Relaxed structures: YSc2InN4

One point defect at a time was put into YSc2InN4: Y vacancy; Sc-on-Y antisite; In vacancy. The perfect cell has 32 atoms. Its lattice was held, and the atoms relaxed.

A neutral Y vacancy in YSc2InN4 (P2/m), 32-atom cell, spin-polarized, relaxed in PBEsol (VASP):
{"group": "C2/m", "cell": {"a": 11.383, "b": 6.55, "c": 10.741, "beta": 100.02}, "sites": [["In", "8j", 0.1197, 0.2426, 0.2404], ["N", "4i", 0.0564, 0.5, 0.3778], ["N", "4i", 0.0564, 0, 0.3755], ["N", "4i", 0.1937, 0.5, 0.1231], ["N", "4i", 0.2008, 0, 0.1282], ["N", "8j", 0.0757, 0.2612, 0.8671], ["N", "8j", 0.1778, 0.25, 0.6235], ["Sc", "4e", 0.25, 0.25, 0], ["Sc", "4h", 0, 0.25, 0.5], ["Sc", "4i", 0.1211, 0, 0.7584], ["Sc", "4i", 0.125, 0.5, 0.7472], ["Y", "2b", 0, 0.5, 0], ["Y", "4i", 0.2498, 0.5, 0.4962]]}

A neutral Sc-on-Y antisite in YSc2InN4 (P2/m), 32-atom cell, relaxed in PBEsol (VASP):
{"group": "C2/m", "cell": {"a": 11.383, "b": 6.55, "c": 10.741, "beta": 100.02}, "sites": [["In", "8j", 0.1246, 0.2483, 0.2479], ["N", "4i", 0.0554, 0.5, 0.3745], ["N", "4i", 0.0565, 0, 0.3774], ["N", "4i", 0.189, 0, 0.1202], ["N", "4i", 0.1943, 0.5, 0.1233], ["N", "8j", 0.0692, 0.2428, 0.8778], ["N", "8j", 0.1781, 0.2524, 0.6269], ["Sc", "2a", 0, 0, 0], ["Sc", "4e", 0.25, 0.25, 0], ["Sc", "4h", 0, 0.249, 0.5], ["Sc", "4i", 0.123, 0, 0.7533], ["Sc", "4i", 0.1248, 0.5, 0.7494], ["Y", "2b", 0, 0.5, 0], ["Y", "4i", 0.2498, 0.5, 0.4983]]}

A neutral In vacancy in YSc2InN4 (P2/m), 32-atom cell, spin-polarized, relaxed in PBEsol (VASP):
{"group": "C2/m", "cell": {"a": 11.383, "b": 6.55, "c": 10.741, "beta": 100.02}, "sites": [["In", "2d", 0, 0.5, 0.5], ["In", "4i", 0.2499, 0.5, 0.9989], ["N", "4i", 0.0511, 0, 0.8747], ["N", "4i", 0.0537, 0.5, 0.8767], ["N", "4i", 0.1934, 0.5, 0.6222], ["N", "4i", 0.2039, 0, 0.6279], ["N", "8j", 0.0753, 0.2591, 0.3657], ["N", "8j", 0.1837, 0.2484, 0.1242], ["Sc", "4f", 0.25, 0.25, 0.5], ["Sc", "4g", 0, 0.2475, 0], ["Sc", "4i", 0.1266, 0, 0.2568], ["Sc", "4i", 0.127, 0.5, 0.2466], ["Y", "8j", 0.1193, 0.2459, 0.7419]]}
